Relaxed structures: Sc2TiAs3

Films of Sc2TiAs3 with (110) faces were cut to different thicknesses. Each has the bulk's composition, and bare surfaces. Indices refer to the conventional cell of the ordered crystal (I4/mmm). On the cubic axes of the simpler crystal in which Sc and Ti aren't told apart, (110) is of the type {100}. The in-plane lattice was held at the bulk's, and all atoms relaxed.

The (110) surface of Sc2TiAs3 (I4/mmm), 5.3 Å film, relaxed in r2SCAN (VASP):
12
Lattice="5.3804 0 0 -2.6902 8.0406 0 0 0 15.6596" pbc="T T F"
As 2.69 2.599 6.321
As 0 5.442 6.321
As 0 0 6.361
Sc 0 2.689 6.619
Sc 2.69 5.352 6.619
Ti 2.69 0 6.769
Ti 0 0 8.891
Sc 2.69 2.689 9.04
Sc 0 5.352 9.04
As 2.69 0 9.299
As 0 2.599 9.338
As 2.69 5.442 9.338

The (110) surface of Sc2TiAs3 (I4/mmm), 5.3 Å film, relaxed in PBEsol (VASP):
12
Lattice="5.319 0 0 -2.6595 7.9504 0 0 0 15.6596" pbc="T T F"
As 2.66 2.57 6.316
As 0 5.38 6.316
As 0 0 6.363
Sc 0 2.66 6.64
Sc 2.66 5.29 6.64
Ti 2.66 0 6.776
Ti 0 0 8.884
Sc 2.66 2.66 9.02
Sc 0 5.29 9.02
As 2.66 0 9.297
As 0 2.57 9.343
As 2.66 5.38 9.343

The (110) surface of Sc2TiAs3 (I4/mmm), 8.0 Å film, relaxed in r2SCAN (VASP):
18
Lattice="5.3804 0 0 -2.6902 8.0406 0 0 0 18.3193" pbc="T T F"
As 2.69 2.594 6.317
As 0 5.447 6.317
As 0 0 6.463
Sc 0 2.692 6.537
Sc 2.69 5.348 6.537
Ti 2.69 0 6.729
Ti 0 0 9.16
As 2.69 0 9.16
As 0 2.624 9.16
Sc 2.69 2.694 9.16
Sc 0 5.346 9.16
As 2.69 5.417 9.16
Ti 2.69 0 11.59
Sc 0 2.692 11.782
Sc 2.69 5.348 11.782
As 0 0 11.856
As 2.69 2.594 12.002
As 0 5.447 12.002

The (110) surface of Sc2TiAs3 (I4/mmm), 8.0 Å film, relaxed in PBEsol (VASP):
18
Lattice="5.319 0 0 -2.6595 7.9504 0 0 0 18.3193" pbc="T T F"
As 2.66 2.567 6.341
As 0 5.383 6.341
As 0 0 6.487
Sc 0 2.665 6.565
Sc 2.66 5.285 6.565
Ti 2.66 0 6.743
Ti 0 0 9.16
As 2.66 0 9.16
As 0 2.592 9.16
Sc 2.66 2.672 9.16
Sc 0 5.278 9.16
As 2.66 5.358 9.16
Ti 2.66 0 11.577
As 0 0 11.832
Sc 0 2.665 11.754
Sc 2.66 5.285 11.754
As 2.66 2.567 11.979
As 0 5.383 11.979

The (110) surface of Sc2TiAs3 (I4/mmm), 10.6 Å film, relaxed in r2SCAN (VASP):
24
Lattice="5.3804 0 0 -2.6902 8.0406 0 0 0 20.9789" pbc="T T F"
As 2.69 2.583 6.285
As 0 5.458 6.285
As 0 0 6.487
Sc 0 2.69 6.545
Sc 2.69 5.351 6.545
Ti 2.69 0 6.766
Sc 2.69 2.705 9.108
Sc 0 5.336 9.108
Ti 0 0 9.162
As 2.69 0 9.218
As 0 2.623 9.169
As 2.69 5.418 9.169
As 0 0 11.761
Ti 2.69 0 11.817
As 2.69 2.623 11.81
As 0 5.418 11.81
Sc 0 2.705 11.871
Sc 2.69 5.336 11.871
Ti 0 0 14.213
Sc 2.69 2.69 14.434
Sc 0 5.351 14.434
As 2.69 0 14.492
As 0 2.583 14.693
As 2.69 5.458 14.693

The (110) surface of Sc2TiAs3 (I4/mmm), 10.6 Å film, relaxed in PBEsol (VASP):
24
Lattice="5.319 0 0 -2.6595 7.9504 0 0 0 20.9789" pbc="T T F"
As 2.66 2.558 6.319
As 0 5.393 6.319
As 0 0 6.515
Sc 0 2.664 6.587
Sc 2.66 5.287 6.587
Ti 2.66 0 6.802
Sc 2.66 2.679 9.12
Sc 0 5.272 9.12
Ti 0 0 9.17
As 2.66 0 9.242
As 0 2.592 9.188
As 2.66 5.359 9.188
As 0 0 11.737
Ti 2.66 0 11.809
As 2.66 2.592 11.79
As 0 5.359 11.79
Sc 0 2.679 11.859
Sc 2.66 5.272 11.859
Ti 0 0 14.177
Sc 2.66 2.664 14.392
Sc 0 5.287 14.392
As 2.66 0 14.464
As 0 2.558 14.66
As 2.66 5.393 14.66
